Relaxed structures: Ga5Al2As7

In Ga5Al2As7, one Ga atom in 15 (site 2 of 5) was replaced by Zn or Ge. All runs used one cell of 42 atoms, in which the atoms and the lattice relaxed.

Ga5Al2As7 (Cm), relaxed in PBEsol (GPAW):
{"group": "Cm", "cell": {"a": 6.967, "b": 4.022, "c": 23.095, "beta": 95.77}, "sites": [["Al", "2a", 0.0714, 0.5, 0.7141], ["Al", "2a", 0.2142, 0.5, 0.1426], ["As", "2a", 0.0358, 0, 0.1075], ["As", "2a", 0.107, 0.5, 0.8212], ["As", "2a", 0.1785, 0, 0.5357], ["As", "2a", 0.2499, 0.5, 0.2497], ["As", "2a", 0.3214, 0, 0.9643], ["As", "2a", 0.393, 0.5, 0.6789], ["As", "2a", 0.4643, 0, 0.3928], ["Ga", "2a", 0, 0, 0.0001], ["Ga", "2a", 0.1429, 0, 0.4286], ["Ga", "2a", 0.2857, 0, 0.8572], ["Ga", "2a", 0.3572, 0.5, 0.5715], ["Ga", "2a", 0.4286, 0, 0.2858]]}

Zn substituting for Ga (site 2 of 5) in Ga5Al2As7 (Cm), 1 in 15, relaxed in PBEsol (GPAW):
42
Lattice="0 -6.9642 -0.0155 -6.029 -3.4821 -0.0075 0.0009 2.2702 -22.9313" pbc="T T T"
As -4.018 -7.011 -22.138
As -2.009 -3.53 -22.135
As 0.001 -0.048 -22.128
Ga -4.019 -7.004 -19.681
Ga -2.009 -3.523 -19.677
Ga 0.001 -0.041 -19.67
As -2.008 -5.846 -18.853
As -4.019 -2.365 -18.848
As 0 -2.364 -18.846
Al -2.009 -5.84 -16.39
Al -4.019 -2.359 -16.385
Al 0 -2.358 -16.382
As -6.027 -8.164 -15.593
As -4.019 -4.682 -15.585
As -2.01 -1.2 -15.577
Ga -6.025 -8.158 -13.118
Ga -4.019 -4.672 -13.109
Ga -2.012 -1.194 -13.103
As -4.019 -6.995 -12.296
As -2.006 -3.518 -12.291
As -0.003 -0.036 -12.284
Ga -4.019 -7.008 -9.82
Ga -6.012 -3.499 -9.818
Ga -2.026 -3.499 -9.818
As -2.008 -5.832 -9.007
As -4.019 -2.353 -8.977
As -0.001 -2.35 -8.999
Ga -2.008 -5.815 -6.525
Zn -4.019 -2.331 -6.548
Ga -0.002 -2.333 -6.518
As -6.006 -8.154 -5.763
As -4.019 -4.635 -5.759
As -2.033 -1.189 -5.747
Al -4.019 -4.648 -3.308
Al -0.01 -4.635 -3.307
Al -2 -1.153 -3.3
As -4.019 -6.969 -2.492
As -6.023 -3.478 -2.481
As -2.015 -3.478 -2.481
Ga -6.027 -10.44 -0.038
Ga -4.019 -6.959 -0.031
Ga -2.012 -3.476 -0.022

Ge substituting for Ga (site 2 of 5) in Ga5Al2As7 (Cm), 1 in 15, relaxed in PBEsol (GPAW):
42
Lattice="0 -6.9987 -0.0023 -6.0659 -3.4993 -0.0011 0.0001 2.3254 -22.9406" pbc="T T T"
Ga -4.044 -4.671 -22.923
Ga 0 -4.671 -22.922
Ga -2.022 -1.172 -22.921
As -4.044 -7.005 -22.121
As -2.022 -3.506 -22.122
As 0 -0.007 -22.121
Ga -4.044 -7.005 -19.653
Ga -2.022 -3.506 -19.654
Ga 0 -0.006 -19.653
As -2.021 -5.839 -18.843
As -4.044 -2.341 -18.841
As -0.001 -2.34 -18.842
Al -2.022 -5.837 -16.382
Al -4.044 -2.338 -16.379
Al 0 -2.338 -16.381
As -4.044 -4.673 -15.579
As -0.001 -4.671 -15.581
As -2.021 -1.172 -15.58
Ga -4.044 -4.673 -13.11
Ga -0.001 -4.67 -13.111
Ga -2.02 -1.171 -13.11
As -4.044 -7.01 -12.297
As -6.061 -3.503 -12.298
As -2.026 -3.503 -12.298
Ga -4.044 -6.995 -9.836
Ga -2.013 -3.509 -9.838
Ga -0.009 -0.01 -9.837
As -2.022 -5.837 -9.04
As -4.044 -2.341 -9.028
As 0 -2.338 -9.039
Ga -2.023 -5.831 -6.597
Ga 0.001 -2.332 -6.596
Ge -4.044 -2.333 -6.542
As -4.044 -4.698 -5.733
As -0.03 -4.652 -5.733
As -1.992 -1.153 -5.732
Al -6.064 -8.166 -3.256
Al -4.044 -4.66 -3.254
Al -2.024 -1.167 -3.253
As -4.044 -6.997 -2.469
As -2.021 -3.499 -2.467
As -0.002 0 -2.466
